AgSbSe3 (C2/m)

The starting structure is a calculated one from the Alexandria database (agm003708960).

The geometry is from r2SCAN (our DFT code, 500 eV cutoff) under symmetry constraints. Values from PBEsol (our DFT code) and the machine-learned potential PET-OMat-S follow a separate relaxation.

Computing times, on virtual CPUs of a shared AMD EPYC server
Method | k-points | One run
r2SCAN (our DFT code) | 9×9×4 | 76 s on 4 CPUs
r2SCAN (VASP) | 9×9×4 | not given
PBEsol (our DFT code) | 9×9×4 | 2.2 min on 1 CPU
r2SCAN+SOC (our DFT code) | 9×9×4 | 1.8 min on 6 CPUs
MS1 (VASP) | 9×9×4 | not given
HSE06 (our DFT code) | 9×9×4 | 87 s on 16 CPUs
HSE12s (our DFT code) | 9×9×4 | 1.7 min on 16 CPUs
PET-OMat-S | n/a | under 1 s on 1 CPU
One run is the wall time to compute the 10-atom cell from scratch, at fixed geometry with those k-points, plus any analysis of its bands, orbitals and charges, which differs between methods.

The density of states is a broadened average over interpolated bands, and can be 20% or more from the value at the Fermi level itself.

data_AgSbSe3
_symmetry_space_group_name_H-M 'C2/m'
_symmetry_Int_Tables_number 12
_cell_length_a 14.834
_cell_length_b 3.943
_cell_length_c 10.094
_cell_angle_alpha 90
_cell_angle_beta 111.36
_cell_angle_gamma 90
loop_
_atom_site_label
_atom_site_fract_x
_atom_site_fract_y
_atom_site_fract_z
Se1 0.8704 0 0.0441
Se2 0.2677 0 0.6763
Se3 0.5101 0 0.3915
Ag1 0.133 0 0.4002
Sb1 0.2993 0 0.1786

Property | Method and value
Formation energy (eV/atom) | r2SCAN gives −0.146, PBEsol gives −0.108, PET-OMat-S gives −0.132
Volume per atom (Å³) | r2SCAN gives 27.49, PBEsol gives 26.42, PET-OMat-S gives 28.15
Bulk modulus (GPa) | PBEsol gives 36, PET-OMat-S gives 30
Density of states at E_F (states/eV per atom) | r2SCAN gives 0.51, PBEsol gives 0.52
Shear modulus (GPa) | PBEsol gives 10, PET-OMat-S gives 11
Debye temperature from elasticity (K) | PBEsol gives 147, PET-OMat-S gives 154
Highest phonon at Γ (cm⁻¹) | PBEsol gives 268, PET-OMat-S gives 262

It has no band gap in r2SCAN, and the states at the Fermi level are mainly Se p. It has none in HSE06 or HSE12s either.

At 0 K, PBEsol finds no imaginary vibration at the zone centre.